Relaxed structures: Mo10Si5P

One point defect at a time was put into Mo10Si5P: Si vacancy (next to 10 Mo); Mo-on-Si antisite (next to 10 Mo); Mo vacancy (15-fold site). The perfect cell has 32 atoms. Its lattice was held, and the atoms relaxed.

Mo10Si5P (C2), relaxed in r2SCAN+D3(BJ)-ATM:
{"group": "C2", "cell": {"a": 10.759, "b": 9.593, "c": 4.871, "beta": 116.92}, "sites": [["Mo", "2a", 0, 0.4998, 0], ["Mo", "2b", 0, 0.5001, 0.5], ["Mo", "4c", 0.0764, 0.2221, 0.3289], ["Mo", "4c", 0.0764, 0.7779, 0.8244], ["Mo", "4c", 0.2222, 0.9237, 0.4744], ["Mo", "4c", 0.2223, 0.0763, 0.9698], ["P", "2b", 0, 0.9999, 0.5], ["Si", "2a", 0, 0.0002, 0], ["Si", "4c", 0.1672, 0.6673, 0.4173], ["Si", "4c", 0.1673, 0.3327, 0.9173]]}

A neutral Si vacancy (next to 10 Mo) in Mo10Si5P (C2), 32-atom cell, relaxed in r2SCAN:
31
Lattice="-4.8088 -4.8088 -2.4427 4.8088 -4.8088 -2.4427 0 0 9.7708" pbc="T T T"
Mo 0.73 -7.472 -3.657
Mo -0.743 -7.473 -1.234
Si 1.599 -6.417 -1.215
Mo -2.656 -5.541 -1.213
Mo 2.654 -4.061 -1.21
Si -1.608 -3.187 -1.22
Mo -0.007 -4.815 -0.005
P 4.805 -4.811 0
Mo 0.724 -7.493 1.239
Mo 2.67 -5.558 1.209
Mo -2.669 -4.087 1.211
Si 1.598 -3.207 1.213
Mo -0.751 -2.134 1.233
Si -1.619 -6.433 1.252
Mo 0.001 -4.807 2.447
Mo 0.722 -2.164 3.646
Mo -0.773 -7.431 3.664
Si 1.608 -6.428 3.656
Mo -2.628 -5.603 3.68
Mo 2.663 -4.093 3.673
Si -1.624 -3.225 3.667
P 4.785 -4.829 4.884
Mo 0.091 -4.723 4.916
Si 0.009 -0.029 4.892
Si -1.579 -6.384 6.077
Mo 2.61 -5.515 6.1
Mo -2.681 -4.079 6.092
Mo -0.705 -2.203 6.116
Si 4.785 -4.804 7.322
Mo 0.066 -4.734 7.301
Mo 0.741 -2.14 8.536

A neutral Si vacancy (next to 10 Mo) in Mo10Si5P (C2), 32-atom cell, relaxed in PBEsol:
31
Lattice="-4.7885 -4.7885 -2.4324 4.7884 -4.7885 -2.4323 0.0001 0 9.7294" pbc="T T T"
Mo 0.724 -7.441 -3.642
Mo -0.735 -7.439 -1.229
Si 1.595 -6.39 -1.214
Mo -2.643 -5.513 -1.208
Mo 2.643 -4.043 -1.204
Si -1.602 -3.165 -1.216
Mo -0.006 -4.792 -0.006
Mo 0.718 -7.46 1.237
Si -1.613 -6.406 1.24
Mo 2.658 -5.532 1.202
Mo -2.656 -4.07 1.208
Si 1.594 -3.191 1.21
Mo -0.743 -2.126 1.228
Mo 0 -4.789 2.437
P -0.002 -0.002 2.433
Mo -0.783 -7.409 3.647
Si 1.602 -6.406 3.643
Mo 0.72 -2.157 3.633
Mo -2.627 -5.592 3.663
Mo 2.649 -4.075 3.658
Si -1.62 -3.214 3.653
P 4.765 -4.808 4.864
Mo 0.091 -4.705 4.895
Si 0.008 -0.027 4.871
Si -1.572 -6.357 6.057
Mo 2.599 -5.481 6.073
Mo -2.67 -4.066 6.063
Mo -0.695 -2.192 6.091
Si 4.766 -4.783 7.291
Mo 0.068 -4.709 7.269
Mo 0.74 -2.131 8.499

A neutral Si vacancy (next to 10 Mo) in Mo10Si5P (C2), 32-atom cell, relaxed in r2SCAN+D3(BJ)-ATM:
31
Lattice="-4.7965 -4.7965 -2.4353 4.7965 -4.7965 -2.4353 0 0 9.7413" pbc="T T T"
Mo 0.728 -7.454 -3.647
Mo -0.74 -7.454 -1.23
Si 1.596 -6.401 -1.212
Mo -2.649 -5.527 -1.21
Mo 2.649 -4.05 -1.206
Si -1.604 -3.177 -1.216
Mo -0.006 -4.802 -0.005
P 4.793 -4.798 0
Mo 0.722 -7.474 1.236
Si -1.616 -6.417 1.245
Mo 2.664 -5.544 1.206
Mo -2.663 -4.076 1.208
Si 1.594 -3.198 1.21
Mo -0.748 -2.127 1.229
Mo 0 -4.796 2.44
Si 1.604 -6.413 3.646
Mo 0.721 -2.158 3.636
Mo -0.776 -7.416 3.653
Mo -2.626 -5.594 3.668
Mo 2.657 -4.082 3.662
Si -1.621 -3.217 3.656
P 4.773 -4.816 4.869
Mo 0.09 -4.711 4.902
Si 0.008 -0.028 4.877
Si -1.575 -6.368 6.061
Mo 2.604 -5.498 6.081
Mo -2.675 -4.069 6.073
Mo -0.701 -2.196 6.098
Si 4.774 -4.791 7.3
Mo 0.067 -4.72 7.279
Mo 0.74 -2.134 8.51

A neutral Mo-on-Si antisite (next to 10 Mo) in Mo10Si5P (C2), 32-atom cell, relaxed in r2SCAN:
32
Lattice="-4.8088 -4.8088 -2.4427 4.8088 -4.8088 -2.4427 0 0 9.7708" pbc="T T T"
Mo 0.727 -7.484 -3.617
Mo -0.017 -4.837 -2.454
Mo -0.753 -7.472 -1.235
Si 1.587 -6.418 -1.213
Mo -2.67 -5.561 -1.201
Mo 2.679 -4.124 -1.217
Si -1.617 -3.224 -1.231
Si -0.014 -9.602 -0.013
Mo -0.018 -4.82 0
Si 0.008 -0.02 0.008
Mo 0.757 -7.464 1.199
Mo 2.652 -5.548 1.211
Mo -2.666 -4.063 1.184
Si 1.596 -3.203 1.213
Mo -0.775 -2.165 1.215
Si -1.633 -6.443 1.319
P 0.002 -9.61 2.445
Mo 0.004 -4.798 2.447
P -0.004 -0.006 2.44
Mo 0.692 -2.112 3.648
Mo -0.612 -7.491 3.652
Si 1.63 -6.411 3.659
Mo -2.691 -5.42 3.668
Mo 2.684 -4.109 3.674
Si -1.592 -3.183 3.68
Mo 0.003 -4.816 4.899
Si -1.644 -6.451 6.009
Mo 2.676 -5.593 6.093
Mo -2.668 -4.071 6.132
Mo 1.729 -3.091 6.105
Mo -0.747 -2.134 6.133
Mo 0.696 -2.14 8.544

A neutral Mo-on-Si antisite (next to 10 Mo) in Mo10Si5P (C2), 32-atom cell, relaxed in PBEsol:
32
Lattice="-4.7885 -4.7885 -2.4324 4.7884 -4.7885 -2.4323 0.0001 0 9.7294" pbc="T T T"
Mo 0.721 -7.45 -3.605
Mo -0.014 -4.814 -2.442
Mo -0.745 -7.44 -1.229
Si 1.585 -6.396 -1.208
Mo -2.659 -5.533 -1.197
Mo 2.668 -4.108 -1.209
Si -1.613 -3.207 -1.224
Mo -0.017 -4.799 -0.001
Si 0.006 -0.018 0.008
Mo 0.748 -7.432 1.196
Mo 2.639 -5.522 1.207
Mo -2.655 -4.053 1.181
Si 1.593 -3.186 1.208
Mo -0.766 -2.155 1.212
Si -1.627 -6.415 1.306
P 0.002 -9.571 2.434
Mo 0.004 -4.778 2.436
Si 4.775 -4.775 2.42
P -0.005 -0.006 2.43
Mo -0.612 -7.458 3.634
Si 1.624 -6.386 3.642
Mo 0.689 -2.106 3.632
Mo -2.677 -5.4 3.655
Mo 2.67 -4.092 3.66
Si -1.589 -3.166 3.662
Mo 0.005 -4.793 4.877
Si -1.635 -6.422 5.991
Mo 2.663 -5.562 6.065
Mo -2.655 -4.057 6.102
Mo 1.716 -3.084 6.083
Mo -0.741 -2.129 6.106
Mo 0.691 -2.131 8.505

A neutral Mo-on-Si antisite (next to 10 Mo) in Mo10Si5P (C2), 32-atom cell, relaxed in r2SCAN+D3(BJ)-ATM:
32
Lattice="-4.7965 -4.7965 -2.4353 4.7965 -4.7965 -2.4353 0 0 9.7413" pbc="T T T"
Mo 0.725 -7.465 -3.608
Mo -0.017 -4.825 -2.447
Mo -0.751 -7.453 -1.23
Si 1.584 -6.403 -1.209
Mo -2.664 -5.547 -1.198
Mo 2.672 -4.113 -1.211
Si -1.613 -3.215 -1.227
Si -0.013 -9.578 -0.013
Mo -0.018 -4.807 0
Si 0.007 -0.019 0.008
Mo 0.754 -7.446 1.195
Mo 2.646 -5.534 1.207
Mo -2.66 -4.054 1.181
Si 1.593 -3.194 1.21
Mo -0.771 -2.157 1.213
Si -1.629 -6.426 1.313
P 0.002 -9.586 2.437
Mo 0.004 -4.786 2.439
P -0.004 -0.005 2.433
Mo -0.611 -7.472 3.641
Si 1.626 -6.395 3.648
Mo 0.691 -2.107 3.636
Mo -2.683 -5.407 3.657
Mo 2.678 -4.098 3.661
Si -1.589 -3.174 3.669
Mo 0.003 -4.804 4.884
Si -1.64 -6.434 5.993
Mo 2.669 -5.577 6.075
Mo -2.662 -4.061 6.113
Mo 1.724 -3.083 6.088
Mo -0.745 -2.128 6.113
Mo 0.694 -2.134 8.519

A neutral Mo vacancy (15-fold site) in Mo10Si5P (C2), 32-atom cell, relaxed in r2SCAN:
31
Lattice="-4.8088 -4.8088 -2.4427 4.8088 -4.8088 -2.4427 0 0 9.7708" pbc="T T T"
Si 0.019 -9.533 -4.836
P 0.024 -9.561 -2.463
Si 1.588 -6.412 -1.275
Mo -0.719 -7.508 -1.192
Mo -2.674 -5.517 -1.216
Mo 2.689 -4.045 -1.175
Si -1.682 -3.178 -1.224
Mo -0.01 -4.814 -0.002
Mo 0.768 -7.488 1.231
Si -1.602 -6.434 1.213
Mo 2.668 -5.558 1.199
Mo -2.681 -4.091 1.2
Si 1.592 -3.183 1.216
Mo -0.776 -2.149 1.21
Mo -0.002 -4.828 2.435
Mo -0.727 -7.53 3.6
Mo 2.651 -4.053 3.639
Mo 0.721 -2.137 3.64
Si 1.591 -6.434 3.705
Mo -2.671 -5.527 3.687
Si -1.591 -3.216 3.672
Mo 0.034 -4.812 4.886
P 4.781 -4.831 4.899
Si -0.008 -0.017 4.891
Si -1.475 -6.486 6.099
Mo 2.654 -5.51 6.104
Mo -2.669 -4.118 6.097
Si 1.606 -3.167 6.112
Mo -0.756 -2.145 6.135
Mo 0.008 -4.796 7.332
Mo 0.728 -2.134 8.554

A neutral Mo vacancy (15-fold site) in Mo10Si5P (C2), 32-atom cell, relaxed in PBEsol:
31
Lattice="-4.7885 -4.7885 -2.4324 4.7884 -4.7885 -2.4323 0.0001 0 9.7294" pbc="T T T"
Si 0.026 -9.483 -4.811
P 0.025 -9.524 -2.45
Si 1.58 -6.39 -1.281
Mo -0.717 -7.476 -1.194
Mo -2.658 -5.499 -1.211
Mo 2.672 -4.04 -1.169
Si -1.699 -3.158 -1.219
Mo -0.013 -4.791 -0.004
Mo 0.761 -7.454 1.226
Si -1.596 -6.408 1.208
Mo 2.655 -5.534 1.193
Mo -2.667 -4.075 1.196
Si 1.588 -3.171 1.209
Mo -0.767 -2.14 1.207
Mo 0.001 -4.809 2.426
Mo -0.725 -7.489 3.586
Mo 2.639 -4.043 3.623
Mo 0.72 -2.129 3.624
Si 1.586 -6.414 3.707
Mo -2.657 -5.503 3.671
Si -1.586 -3.199 3.652
Mo 0.031 -4.787 4.865
P 4.765 -4.808 4.878
Si -0.008 -0.016 4.871
Si -1.464 -6.468 6.072
Mo 2.653 -5.48 6.079
Mo -2.653 -4.106 6.066
Si 1.601 -3.155 6.09
Mo -0.749 -2.135 6.108
Mo -0.002 -4.767 7.303
Mo 0.72 -2.123 8.519

A neutral Mo vacancy (15-fold site) in Mo10Si5P (C2), 32-atom cell, relaxed in r2SCAN+D3(BJ)-ATM:
31
Lattice="-4.7965 -4.7965 -2.4353 4.7965 -4.7965 -2.4353 0 0 9.7413" pbc="T T T"
Si 0.019 -9.508 -4.821
P 0.024 -9.536 -2.456
Si 1.585 -6.397 -1.273
Mo -0.717 -7.489 -1.192
Mo -2.668 -5.504 -1.213
Mo 2.681 -4.036 -1.173
Si -1.684 -3.169 -1.22
Mo -0.011 -4.801 -0.003
Mo 0.767 -7.469 1.227
Si -1.598 -6.418 1.211
Mo 2.661 -5.544 1.196
Mo -2.674 -4.08 1.197
Si 1.589 -3.175 1.213
Mo -0.773 -2.142 1.207
Mo -0.001 -4.815 2.428
Mo -0.725 -7.509 3.592
Mo 2.645 -4.044 3.628
Mo 0.72 -2.13 3.63
Si 1.587 -6.419 3.697
Mo -2.665 -5.513 3.676
Si -1.587 -3.208 3.66
Mo 0.034 -4.8 4.871
P 4.769 -4.818 4.884
Si -0.008 -0.016 4.877
Si -1.471 -6.471 6.08
Mo 2.646 -5.497 6.086
Mo -2.662 -4.108 6.079
Si 1.603 -3.158 6.093
Mo -0.754 -2.139 6.117
Mo 0.007 -4.784 7.31
Mo 0.725 -2.127 8.528
